Crystal record: TiMoZrS3Se3 (R3)

This crystal was modelled from Hf2ZrS3Se3 (R3; itself made from HfSSe by substitution) by replacing 50% of the Hf by Ti in an ordered pattern, then replacing Hf by Mo.

VASP relaxed the cell in r2SCAN+D3(BJ), with PBE PAW potentials (S, Ti_sv, Se, Zr_sv, Mo_sv), a 450 eV cutoff, Gaussian smearing of 0.1 eV. A copy was also relaxed with rev-vdW-DF2 (VASP).

Computing times, on virtual CPUs of a shared Intel Xeon server
Method | k-points | One run
r2SCAN+D3(BJ) (VASP) | 6×6×6 | 4.7 min on 6 CPUs
rev-vdW-DF2 (VASP) | 6×6×6 | 2.2 min on 12 CPUs
TASK (VASP) | 6×6×6 | 55 min on 2 CPUs
One run is the wall time to compute the 9-atom cell from scratch, at fixed geometry with those k-points, plus any analysis of its bands, orbitals and charges, which differs between methods.

r2SCAN+D3(BJ) tends to overstate a metal's moments. The formation energy's elemental references include the S8 molecule. The density of states is a broadened average over interpolated bands, and can be 20% or more from the value at the Fermi level itself. The spins were started parallel, and another order may lie lower.

Method | Formation energy (eV/atom) | Spin moment per atom (μB) | Volume per atom (Å³) | Density of states at E_F (states/eV per atom)
r2SCAN+D3(BJ) | −1.220 | 0.22 | 21.37 | 0.32
rev-vdW-DF2 | −1.096 | 0.08 | 20.54 | 0.62

It has no band gap in r2SCAN+D3(BJ), and the states at the Fermi level are mainly Mo d and Se p. The hybrid HSE06+D3(BJ) in the program VASP has no result, as it failed a test of convergence.

data_TiMoZrS3Se3
_symmetry_space_group_name_H-M 'R3'
_symmetry_Int_Tables_number 146
_cell_length_a 6.111
_cell_length_b 6.111
_cell_length_c 17.842
_cell_angle_alpha 90
_cell_angle_beta 90
_cell_angle_gamma 120
loop_
_atom_site_label
_atom_site_fract_x
_atom_site_fract_y
_atom_site_fract_z
S1 0.3312 0.317 0.251
Se1 0.0108 0.3379 0.0869
Zr1 0 0 0.6599
Ti1 0 0 0.3285
Mo1 0 0 0.998